Relaxed structures: InGa4AlN6

In InGa4AlN6, one N atom in 18 (site 3 of 4) was replaced by C or O. All runs used one cell of 36 atoms, in which the atoms and the lattice relaxed.

C substituting for N (site 3 of 4) in InGa4AlN6 (Cm), 1 in 18, spin-polarized, relaxed in PBE:
36
Lattice="-2.8146 4.8966 5.3274 -2.8146 -4.8966 5.3274 5.6543 0 5.3414" pbc="T T T"
Ga -0.921 -1.67 2.698
Al 1.85 0 2.7
Ga -0.921 1.67 2.698
Ga -1.869 -3.273 5.382
Ga 0.951 -1.613 5.363
In -1.902 0 5.357
In 3.752 0 5.373
Ga 0.951 1.613 5.363
Ga -1.869 3.273 5.382
N -0.859 -1.755 6.06
N 1.737 0 6.121
N -0.859 1.755 6.06
Ga 1.93 -3.231 8.028
Ga -0.909 -1.662 8.032
Al 1.854 0 8.032
Ga -0.909 1.662 8.032
Ga 1.93 3.231 8.028
Al -3.781 0 8.08
N 3.733 0 8.501
N -1.899 0 8.552
N -1.845 -3.309 8.698
N 0.976 -1.604 8.676
N 0.976 1.604 8.676
N -1.845 3.309 8.698
Ga 0.971 -1.625 10.669
In -1.862 0 10.73
Ga 0.971 1.625 10.669
N 1.966 -3.15 11.394
N -0.85 -1.773 11.384
N -0.85 1.773 11.384
N 1.966 3.15 11.394
N -3.894 0 11.454
C 1.731 0 11.47
N -1.905 0 13.835
N 0.986 -1.601 14.07
N 0.986 1.601 14.07

C substituting for N (site 3 of 4) in InGa4AlN6 (Cm), 1 in 18, spin-polarized, relaxed in r2SCAN:
36
Lattice="-2.7839 4.8518 5.269 -2.7839 -4.8518 5.269 5.5971 0 5.2852" pbc="T T T"
Ga -0.911 -1.656 2.669
Al 1.83 0 2.671
Ga -0.911 1.656 2.669
Ga -1.848 -3.244 5.325
Ga 0.942 -1.6 5.306
In -1.871 0 5.298
In 3.715 0 5.316
Ga 0.942 1.6 5.306
Ga -1.848 3.244 5.325
N -0.85 -1.742 5.996
N -0.85 1.742 5.996
N 1.716 0 6.051
Ga 1.914 -3.201 7.94
Ga -0.898 -1.649 7.945
Al 1.833 0 7.944
Ga -0.898 1.649 7.945
Ga 1.914 3.201 7.94
Al -3.739 0 8
N 3.697 0 8.409
N -1.872 0 8.455
N -1.826 -3.276 8.605
N 0.966 -1.595 8.581
N 0.966 1.595 8.581
N -1.826 3.276 8.605
Ga 0.966 -1.621 10.552
In -1.835 0 10.617
Ga 0.966 1.621 10.552
N 1.95 -3.123 11.273
N -0.833 -1.761 11.26
N -3.85 0 11.325
C 1.704 0 11.345
N -0.833 1.761 11.26
N 1.95 3.123 11.273
N -1.877 0 13.679
N 0.978 -1.59 13.921
N 0.978 1.59 13.921

O substituting for N (site 3 of 4) in InGa4AlN6 (Cm), 1 in 18, relaxed in PBE:
36
Lattice="-2.836 4.9009 5.3203 -2.836 -4.9009 5.3203 5.6667 0 5.318" pbc="T T T"
Ga -0.915 -1.672 2.696
Al 1.852 0 2.691
Ga -0.915 1.672 2.696
In -1.875 0 5.343
Ga -1.879 -3.276 5.357
Ga 0.954 -1.62 5.357
In 3.771 0 5.378
Ga 0.954 1.62 5.357
Ga -1.879 3.276 5.357
N -0.865 -1.764 6.044
N -0.865 1.764 6.044
N 1.738 0 6.108
Ga 1.91 -3.238 8.016
Ga -0.931 -1.668 8.009
Al 1.856 0 8.005
Ga -0.931 1.668 8.009
Ga 1.91 3.238 8.016
Al -3.827 0 8.064
N -1.957 0 8.47
N 3.729 0 8.469
N -1.862 -3.312 8.684
N 0.971 -1.579 8.686
N 0.971 1.579 8.686
N -1.862 3.312 8.684
Ga 0.918 -1.678 10.649
Ga 0.918 1.678 10.649
In -1.917 0 10.681
N 1.972 -3.118 11.362
N -0.868 -1.753 11.365
N -3.941 0 11.429
N -0.868 1.753 11.365
N 1.972 3.118 11.362
O 1.675 0 11.506
N -1.945 0 13.816
N 0.967 -1.587 13.997
N 0.967 1.587 13.997

O substituting for N (site 3 of 4) in InGa4AlN6 (Cm), 1 in 18, relaxed in r2SCAN:
36
Lattice="-2.8097 4.8486 5.2624 -2.8097 -4.8486 5.2624 5.6083 0 5.257" pbc="T T T"
Ga -0.905 -1.656 2.665
Al 1.833 0 2.661
Ga -0.905 1.656 2.665
Ga -1.861 -3.236 5.3
Ga 0.942 -1.603 5.297
In -1.871 0 5.286
In 3.738 0 5.324
Ga 0.942 1.603 5.297
Ga -1.861 3.236 5.3
N -0.854 -1.746 5.977
N 1.718 0 6.033
N -0.854 1.746 5.977
Ga 1.888 -3.201 7.928
Ga -0.924 -1.65 7.919
Al 1.836 0 7.914
Ga -0.924 1.65 7.919
Ga 1.888 3.201 7.928
Al -3.797 0 7.977
N -1.939 0 8.373
N 3.697 0 8.361
N -1.848 -3.271 8.589
N 0.955 -1.564 8.591
N 0.955 1.564 8.591
N -1.848 3.271 8.589
Ga 0.906 -1.654 10.533
Ga 0.906 1.654 10.533
In -1.901 0 10.566
N 1.952 -3.077 11.236
N -0.861 -1.738 11.24
N -0.861 1.738 11.24
N 1.952 3.077 11.236
N -3.91 0 11.3
O 1.631 0 11.383
N -1.925 0 13.663
N 0.95 -1.575 13.844
N 0.95 1.575 13.844
